Relaxed structures: BaIn2Ga2

Biaxial strain was applied to BaIn2Ga2 in the (110) plane. Positive strain is tensile. Indices refer to the conventional cell of the ordered crystal (I4/mmm). The atoms and the rest of the lattice relaxed, so that the only stress is the imposed one.

BaIn2Ga2 (I4/mmm), relaxed in OFR2 (VASP):
{"group": "I4/mmm", "cell": {"a": 4.735, "c": 11.179}, "sites": [["Ba", "2a", 0, 0, 0], ["Ga", "4e", 0, 0, 0.3875], ["In", "4d", 0, 0.5, 0.25]]}

BaIn2Ga2 (I4/mmm), +1.2% biaxial strain in the (110) plane, relaxed in r2SCAN (our DFT code):
{"group": "Fmmm", "cell": {"a": 6.722, "b": 6.852, "c": 11.435}, "sites": [["Ba", "4a", 0, 0, 0], ["Ga", "8i", 0, 0, 0.3875], ["In", "8f", 0.25, 0.25, 0.25]]}

BaIn2Ga2 (I4/mmm), +1.2% biaxial strain in the (110) plane, relaxed in PBEsol (our DFT code):
{"group": "Fmmm", "cell": {"a": 6.647, "b": 6.776, "c": 11.331}, "sites": [["Ba", "4a", 0, 0, 0], ["Ga", "8i", 0, 0, 0.3879], ["In", "8f", 0.25, 0.25, 0.25]]}

BaIn2Ga2 (I4/mmm), +1.2% biaxial strain in the (110) plane, relaxed in OFR2 (VASP):
{"group": "Fmmm", "cell": {"a": 6.641, "b": 6.776, "c": 11.314}, "sites": [["Ba", "4a", 0, 0, 0], ["Ga", "8i", 0, 0, 0.3877], ["In", "8f", 0.25, 0.25, 0.25]]}

BaIn2Ga2 (I4/mmm), +1.2% biaxial strain in the (110) plane, relaxed in HSE06 (our DFT code):
{"group": "Fmmm", "cell": {"a": 6.732, "b": 6.86, "c": 11.512}, "sites": [["Ba", "4a", 0, 0, 0], ["Ga", "8i", 0, 0, 0.3877], ["In", "8f", 0.25, 0.25, 0.25]]}

BaIn2Ga2 (I4/mmm), +2.4% biaxial strain in the (110) plane, relaxed in r2SCAN (our DFT code):
{"group": "Fmmm", "cell": {"a": 6.675, "b": 6.933, "c": 11.571}, "sites": [["Ba", "4a", 0, 0, 0], ["Ga", "8i", 0, 0, 0.3875], ["In", "8f", 0.25, 0.25, 0.25]]}

BaIn2Ga2 (I4/mmm), +2.4% biaxial strain in the (110) plane, relaxed in PBEsol (our DFT code):
{"group": "Fmmm", "cell": {"a": 6.6, "b": 6.856, "c": 11.465}, "sites": [["Ba", "4a", 0, 0, 0], ["Ga", "8i", 0, 0, 0.3879], ["In", "8f", 0.25, 0.25, 0.25]]}

BaIn2Ga2 (I4/mmm), +2.4% biaxial strain in the (110) plane, relaxed in OFR2 (VASP):
{"group": "Fmmm", "cell": {"a": 6.593, "b": 6.857, "c": 11.449}, "sites": [["Ba", "4a", 0, 0, 0], ["Ga", "8i", 0, 0, 0.3878], ["In", "8f", 0.25, 0.25, 0.25]]}

BaIn2Ga2 (I4/mmm), +2.4% biaxial strain in the (110) plane, relaxed in HSE06 (our DFT code):
{"group": "Fmmm", "cell": {"a": 6.689, "b": 6.941, "c": 11.648}, "sites": [["Ba", "4a", 0, 0, 0], ["Ga", "8i", 0, 0, 0.3876], ["In", "8f", 0.25, 0.25, 0.25]]}

BaIn2Ga2 (I4/mmm), +3.6% biaxial strain in the (110) plane, relaxed in r2SCAN (our DFT code):
{"group": "Fmmm", "cell": {"a": 6.633, "b": 7.014, "c": 11.706}, "sites": [["Ba", "4a", 0, 0, 0], ["Ga", "8i", 0, 0, 0.3874], ["In", "8f", 0.25, 0.25, 0.25]]}

BaIn2Ga2 (I4/mmm), +3.6% biaxial strain in the (110) plane, relaxed in PBEsol (our DFT code):
{"group": "Fmmm", "cell": {"a": 6.555, "b": 6.936, "c": 11.6}, "sites": [["Ba", "4a", 0, 0, 0], ["Ga", "8i", 0, 0, 0.3879], ["In", "8f", 0.25, 0.25, 0.25]]}

BaIn2Ga2 (I4/mmm), +3.6% biaxial strain in the (110) plane, relaxed in OFR2 (VASP):
{"group": "Fmmm", "cell": {"a": 6.548, "b": 6.937, "c": 11.583}, "sites": [["Ba", "4a", 0, 0, 0], ["Ga", "8i", 0, 0, 0.3877], ["In", "8f", 0.25, 0.25, 0.25]]}

BaIn2Ga2 (I4/mmm), +3.6% biaxial strain in the (110) plane, relaxed in HSE06 (our DFT code):
{"group": "Fmmm", "cell": {"a": 6.652, "b": 7.022, "c": 11.785}, "sites": [["Ba", "4a", 0, 0, 0], ["Ga", "8i", 0, 0, 0.3875], ["In", "8f", 0.25, 0.25, 0.25]]}

BaIn2Ga2 (I4/mmm), +3.6% biaxial strain in the (110) plane, other dimensions held, relaxed in r2SCAN (our DFT code):
{"group": "Fmmm", "cell": {"a": 6.771, "b": 7.014, "c": 11.706}, "sites": [["Ba", "4a", 0, 0, 0], ["Ga", "8i", 0, 0, 0.3872], ["In", "8f", 0.25, 0.25, 0.25]]}

BaIn2Ga2 (I4/mmm), +3.6% biaxial strain in the (110) plane, other dimensions held, relaxed in PBEsol (our DFT code):
{"group": "Fmmm", "cell": {"a": 6.695, "b": 6.936, "c": 11.6}, "sites": [["Ba", "4a", 0, 0, 0], ["Ga", "8i", 0, 0, 0.3877], ["In", "8f", 0.25, 0.25, 0.25]]}

BaIn2Ga2 (I4/mmm), +3.6% biaxial strain in the (110) plane, other dimensions held, relaxed in OFR2 (VASP):
{"group": "Fmmm", "cell": {"a": 6.696, "b": 6.937, "c": 11.583}, "sites": [["Ba", "4a", 0, 0, 0], ["Ga", "8i", 0, 0, 0.3875], ["In", "8f", 0.25, 0.25, 0.25]]}

BaIn2Ga2 (I4/mmm), +3.6% biaxial strain in the (110) plane, other dimensions held, relaxed in HSE06 (our DFT code):
{"group": "Fmmm", "cell": {"a": 6.778, "b": 7.022, "c": 11.785}, "sites": [["Ba", "4a", 0, 0, 0], ["Ga", "8i", 0, 0, 0.3873], ["In", "8f", 0.25, 0.25, 0.25]]}
